Relaxed structures: Mg2SnSiN4

A uniaxial stress strained Mg2SnSiN4 along [001]. Positive strain is tensile. The atoms and the rest of the lattice relaxed, so that the only stress is the imposed one.

Mg2SnSiN4 (I-4), -1.6% uniaxial strain along [001], relaxed in PBE (our DFT code):
{"group": "I-4", "cell": {"a": 4.772, "c": 8.746}, "sites": [["Mg", "2a", 0, 0, 0], ["Mg", "2c", 0, 0.5, 0.25], ["N", "8g", 0.2181, 0.2804, 0.6377], ["Si", "2d", 0, 0.5, 0.75], ["Sn", "2b", 0, 0, 0.5]]}

Mg2SnSiN4 (I-4), -1.6% uniaxial strain along [001], relaxed in LDA (CP2K):
{"group": "I-4", "cell": {"a": 4.715, "c": 8.564}, "sites": [["Mg", "2a", 0, 0, 0], ["Mg", "2c", 0, 0.5, 0.25], ["N", "8g", 0.2145, 0.2778, 0.6367], ["Si", "2d", 0, 0.5, 0.75], ["Sn", "2b", 0, 0, 0.5]]}

Mg2SnSiN4 (I-4), -0.8% uniaxial strain along [001], relaxed in PBE (our DFT code):
{"group": "I-4", "cell": {"a": 4.757, "c": 8.817}, "sites": [["Mg", "2a", 0, 0, 0], ["Mg", "2c", 0, 0.5, 0.25], ["N", "8g", 0.2182, 0.2804, 0.6377], ["Si", "2d", 0, 0.5, 0.75], ["Sn", "2b", 0, 0, 0.5]]}

Mg2SnSiN4 (I-4), -0.8% uniaxial strain along [001], relaxed in LDA (CP2K):
{"group": "I-4", "cell": {"a": 4.7, "c": 8.634}, "sites": [["Mg", "2a", 0, 0, 0], ["Mg", "2c", 0, 0.5, 0.25], ["N", "8g", 0.2146, 0.2778, 0.6367], ["Si", "2d", 0, 0.5, 0.75], ["Sn", "2b", 0, 0, 0.5]]}

Mg2SnSiN4 (I-4), +0.8% uniaxial strain along [001], relaxed in PBE (our DFT code):
{"group": "I-4", "cell": {"a": 4.728, "c": 8.959}, "sites": [["Mg", "2a", 0, 0, 0], ["Mg", "2c", 0, 0.5, 0.25], ["N", "8g", 0.2183, 0.2804, 0.6376], ["Si", "2d", 0, 0.5, 0.75], ["Sn", "2b", 0, 0, 0.5]]}

Mg2SnSiN4 (I-4), +0.8% uniaxial strain along [001], relaxed in LDA (CP2K):
{"group": "I-4", "cell": {"a": 4.671, "c": 8.773}, "sites": [["Mg", "2a", 0, 0, 0], ["Mg", "2c", 0, 0.5, 0.25], ["N", "8g", 0.2147, 0.2779, 0.6366], ["Si", "2d", 0, 0.5, 0.75], ["Sn", "2b", 0, 0, 0.5]]}

Mg2SnSiN4 (I-4), +1.6% uniaxial strain along [001], relaxed in PBE (our DFT code):
{"group": "I-4", "cell": {"a": 4.713, "c": 9.03}, "sites": [["Mg", "2a", 0, 0, 0], ["Mg", "2c", 0, 0.5, 0.25], ["N", "8g", 0.2183, 0.2804, 0.6376], ["Si", "2d", 0, 0.5, 0.75], ["Sn", "2b", 0, 0, 0.5]]}

Mg2SnSiN4 (I-4), +1.6% uniaxial strain along [001], relaxed in r2SCAN (our DFT code):
{"group": "I-4", "cell": {"a": 4.673, "c": 8.955}, "sites": [["Mg", "2a", 0, 0, 0], ["Mg", "2c", 0, 0.5, 0.25], ["N", "8g", 0.2179, 0.28, 0.6374], ["Si", "2d", 0, 0.5, 0.75], ["Sn", "2b", 0, 0, 0.5]]}

Mg2SnSiN4 (I-4), +1.6% uniaxial strain along [001], relaxed in LDA (CP2K):
{"group": "I-4", "cell": {"a": 4.657, "c": 8.843}, "sites": [["Mg", "2a", 0, 0, 0], ["Mg", "2c", 0, 0.5, 0.25], ["N", "8g", 0.2148, 0.2779, 0.6365], ["Si", "2d", 0, 0.5, 0.75], ["Sn", "2b", 0, 0, 0.5]]}

Mg2SnSiN4 (I-4), +1.6% uniaxial strain along [001], other dimensions held, relaxed in PBE (our DFT code):
{"group": "I-4", "cell": {"a": 4.742, "c": 9.03}, "sites": [["Mg", "2a", 0, 0, 0], ["Mg", "2c", 0, 0.5, 0.25], ["N", "8g", 0.2175, 0.2805, 0.6376], ["Si", "2d", 0, 0.5, 0.75], ["Sn", "2b", 0, 0, 0.5]]}

Mg2SnSiN4 (I-4), +1.6% uniaxial strain along [001], other dimensions held, relaxed in LDA (CP2K):
{"group": "I-4", "cell": {"a": 4.686, "c": 8.843}, "sites": [["Mg", "2a", 0, 0, 0], ["Mg", "2c", 0, 0.5, 0.25], ["N", "8g", 0.2139, 0.2779, 0.6365], ["Si", "2d", 0, 0.5, 0.75], ["Sn", "2b", 0, 0, 0.5]]}
